Relaxed structures: TaMoRu3Co3

Shear strain was applied to TaMoRu3Co3 between [100] and [001]. The strain is the decrease of the right angle between them, in hundredths of a radian. Only the atoms relaxed in the strained cells.

TaMoRu3Co3 (P-4m2), relaxed in LDA (SIESTA):
{"group": "P-4m2", "cell": {"a": 3.696, "c": 7.332}, "sites": [["Co", "1c", 0.5, 0.5, 0.5], ["Co", "2g", 0, 0.5, 0.2508], ["Mo", "1a", 0, 0, 0], ["Ru", "1b", 0.5, 0.5, 0], ["Ru", "2g", 0, 0.5, 0.7483], ["Ta", "1d", 0, 0, 0.5]]}

TaMoRu3Co3 (P-4m2), +0.75% shear strain between [100] and [001], relaxed in r2SCAN (VASP):
{"group": "Pm", "cell": {"a": 3.741, "b": 3.741, "c": 7.412, "beta": 90.43}, "sites": [["Co", "1a", 0.5002, 0, 0.2511], ["Co", "1b", 0.5005, 0.5, 0.5], ["Co", "1b", 0.999, 0.5, 0.7489], ["Mo", "1a", 0.001, 0, 0], ["Ru", "1a", 0.4998, 0, 0.7496], ["Ru", "1b", 0.001, 0.5, 0.2504], ["Ru", "1b", 0.4992, 0.5, 0], ["Ta", "1a", 0.9993, 0, 0.5]]}

TaMoRu3Co3 (P-4m2), +0.75% shear strain between [100] and [001], relaxed in PBEsol (VASP):
{"group": "Pm", "cell": {"a": 3.72, "b": 3.72, "c": 7.377, "beta": 90.43}, "sites": [["Co", "1a", 0.5003, 0, 0.2501], ["Co", "1b", 0.5006, 0.5, 0.5], ["Co", "1b", 0.9989, 0.5, 0.7499], ["Mo", "1a", 0.0009, 0, 0], ["Ru", "1a", 0.4997, 0, 0.7496], ["Ru", "1b", 0.001, 0.5, 0.2504], ["Ru", "1b", 0.4993, 0.5, 0], ["Ta", "1a", 0.9993, 0, 0.5]]}

TaMoRu3Co3 (P-4m2), +0.75% shear strain between [100] and [001], relaxed in LDA (SIESTA):
{"group": "Pm", "cell": {"a": 3.696, "b": 3.696, "c": 7.331, "beta": 90.43}, "sites": [["Co", "1a", 0.5003, 0, 0.2508], ["Co", "1b", 0.5007, 0.5, 0.5], ["Co", "1b", 0.9988, 0.5, 0.7492], ["Mo", "1a", 0.0008, 0, 0], ["Ru", "1a", 0.4998, 0, 0.7483], ["Ru", "1b", 0.0011, 0.5, 0.2517], ["Ru", "1b", 0.4993, 0.5, 0], ["Ta", "1a", 0.9992, 0, 0.5]]}

TaMoRu3Co3 (P-4m2), +1.5% shear strain between [100] and [001], relaxed in r2SCAN (VASP):
{"group": "Pm", "cell": {"a": 3.741, "b": 3.741, "c": 7.412, "beta": 90.86}, "sites": [["Co", "1a", 0.5004, 0, 0.2511], ["Co", "1b", 0.501, 0.5, 0.5], ["Co", "1b", 0.998, 0.5, 0.7489], ["Mo", "1a", 0.002, 0, 0.9999], ["Ru", "1a", 0.4995, 0, 0.7496], ["Ru", "1b", 0.0019, 0.5, 0.2504], ["Ru", "1b", 0.4985, 0.5, 0.0001], ["Ta", "1a", 0.9986, 0, 0.5]]}

TaMoRu3Co3 (P-4m2), +1.5% shear strain between [100] and [001], relaxed in PBEsol (VASP):
{"group": "Pm", "cell": {"a": 3.72, "b": 3.72, "c": 7.377, "beta": 90.86}, "sites": [["Co", "1a", 0.5006, 0, 0.2501], ["Co", "1b", 0.5011, 0.5, 0.5], ["Co", "1b", 0.9977, 0.5, 0.75], ["Mo", "1a", 0.0018, 0, 0.9999], ["Ru", "1a", 0.4995, 0, 0.7496], ["Ru", "1b", 0.0021, 0.5, 0.2503], ["Ru", "1b", 0.4986, 0.5, 0], ["Ta", "1a", 0.9986, 0, 0.5]]}

TaMoRu3Co3 (P-4m2), +1.5% shear strain between [100] and [001], relaxed in LDA (SIESTA):
{"group": "Pm", "cell": {"a": 3.696, "b": 3.696, "c": 7.331, "beta": 90.86}, "sites": [["Co", "1a", 0.5008, 0, 0.2508], ["Co", "1b", 0.5014, 0.5, 0.4999], ["Co", "1b", 0.9975, 0.5, 0.7493], ["Mo", "1a", 0.0017, 0, 0], ["Ru", "1a", 0.4994, 0, 0.7483], ["Ru", "1b", 0.0021, 0.5, 0.2517], ["Ru", "1b", 0.4986, 0.5, 0], ["Ta", "1a", 0.9984, 0, 0.5]]}

TaMoRu3Co3 (P-4m2), +2.25% shear strain between [100] and [001], relaxed in r2SCAN (VASP):
{"group": "Pm", "cell": {"a": 3.741, "b": 3.741, "c": 7.412, "beta": 91.29}, "sites": [["Co", "1a", 0.5006, 0, 0.2512], ["Co", "1b", 0.5015, 0.5, 0.4999], ["Co", "1b", 0.997, 0.5, 0.749], ["Mo", "1a", 0.0031, 0, 0.9998], ["Ru", "1a", 0.4993, 0, 0.7496], ["Ru", "1b", 0.0029, 0.5, 0.2503], ["Ru", "1b", 0.4977, 0.5, 0.0001], ["Ta", "1a", 0.998, 0, 0.5]]}

TaMoRu3Co3 (P-4m2), +2.25% shear strain between [100] and [001], relaxed in PBEsol (VASP):
{"group": "Pm", "cell": {"a": 3.721, "b": 3.72, "c": 7.377, "beta": 91.29}, "sites": [["Co", "1a", 0.501, 0, 0.2501], ["Co", "1b", 0.5017, 0.5, 0.4999], ["Co", "1b", 0.9966, 0.5, 0.75], ["Mo", "1a", 0.0026, 0, 0.9999], ["Ru", "1a", 0.4992, 0, 0.7496], ["Ru", "1b", 0.0031, 0.5, 0.2503], ["Ru", "1b", 0.4979, 0.5, 0.0001], ["Ta", "1a", 0.9979, 0, 0.5]]}

TaMoRu3Co3 (P-4m2), +2.25% shear strain between [100] and [001], relaxed in LDA (SIESTA):
{"group": "Pm", "cell": {"a": 3.696, "b": 3.696, "c": 7.331, "beta": 91.29}, "sites": [["Co", "1a", 0.501, 0, 0.2508], ["Co", "1b", 0.5021, 0.5, 0.4999], ["Co", "1b", 0.9965, 0.5, 0.7494], ["Mo", "1a", 0.0023, 0, 0.9999], ["Ru", "1a", 0.4993, 0, 0.7483], ["Ru", "1b", 0.003, 0.5, 0.2517], ["Ru", "1b", 0.4979, 0.5, 0.0001], ["Ta", "1a", 0.9979, 0, 0.5]]}
